Relaxed structures: Ti3PtSi4

In Ti3PtSi4, one Ti atom in 12 (site 3 of 3) was replaced by Sc or Zr. All runs used one cell of 32 atoms, in which the atoms and the lattice relaxed.

Sc substituting for Ti (site 3 of 3) in Ti3PtSi4 (Pm), 1 in 12, relaxed in PBEsol (VASP):
32
Lattice="-4.8381 0 -6.2794 5.053 0 -6.4398 4.9456 -7.4395 -0.0802" pbc="T T T"
Ti 0.916 -1.849 -11.615
Pt 3.251 -3.738 -10.609
Si 0.887 -3.721 -9.891
Si 0.861 -0.032 -9.835
Si 4.356 -5.58 -9.326
Si -0.595 -1.874 -9.301
Ti 6.868 -5.58 -8.532
Ti 1.937 -5.58 -8.446
Ti 1.941 -1.877 -8.44
Ti 4.467 -3.691 -7.6
Ti -0.473 -3.721 -7.524
Ti -0.479 -0.029 -7.519
Si 6.818 -3.703 -6.801
Si 1.908 -3.708 -6.721
Si 1.872 -0.017 -6.721
Si -3.037 -0.012 -6.64
Si 8.186 -5.58 -6.188
Si 3.357 -5.58 -6.06
Si -1.634 -1.864 -5.968
Si 3.312 -1.855 -6.049
Ti 5.773 -5.58 -5.353
Sc 0.77 -5.58 -5.264
Ti 0.809 -1.871 -5.255
Pt 8.089 -7.421 -4.33
Pt 3.094 -7.436 -4.211
Pt 3.094 -3.723 -4.211
Si 5.725 -7.438 -3.612
Si 0.754 -3.688 -3.475
Si 4.244 -5.58 -3.028
Si -0.703 -1.845 -2.941
Ti 1.833 -1.842 -2.08
Ti 4.366 -7.439 -1.245

Zr substituting for Ti (site 3 of 3) in Ti3PtSi4 (Pm), 1 in 12, relaxed in PBEsol (VASP):
32
Lattice="-4.8439 0 -6.3283 5.0258 0 -6.4643 4.9349 -7.4384 -0.068" pbc="T T T"
Ti 0.886 -1.838 -11.686
Pt 3.211 -3.728 -10.634
Si 0.857 -3.72 -9.952
Si 0.85 -0.03 -9.879
Si 4.313 -5.579 -9.362
Si -0.614 -1.869 -9.354
Ti 1.897 -5.579 -8.494
Ti 6.833 -5.579 -8.539
Ti 1.911 -1.872 -8.486
Ti -0.489 -3.719 -7.588
Ti 4.439 -3.691 -7.636
Ti -0.495 -0.028 -7.568
Si 1.892 -3.696 -6.779
Si 6.781 -3.7 -6.816
Si -3.043 -0.023 -6.711
Si 1.847 -0.019 -6.748
Si 8.145 -5.579 -6.198
Si 3.315 -5.579 -6.105
Si 3.293 -1.847 -6.073
Si -1.642 -1.872 -6.005
Ti 5.72 -5.579 -5.371
Zr 0.748 -5.579 -5.291
Ti 0.795 -1.882 -5.289
Pt 8.055 -7.43 -4.306
Pt 3.103 -3.713 -4.225
Pt -1.831 -0.006 -4.157
Si 0.766 0.001 -3.556
Si 0.759 -3.689 -3.483
Si 4.226 -5.579 -3.039
Si -0.705 -1.851 -2.958
Ti 1.82 -1.847 -2.089
Ti -0.58 0 -1.192
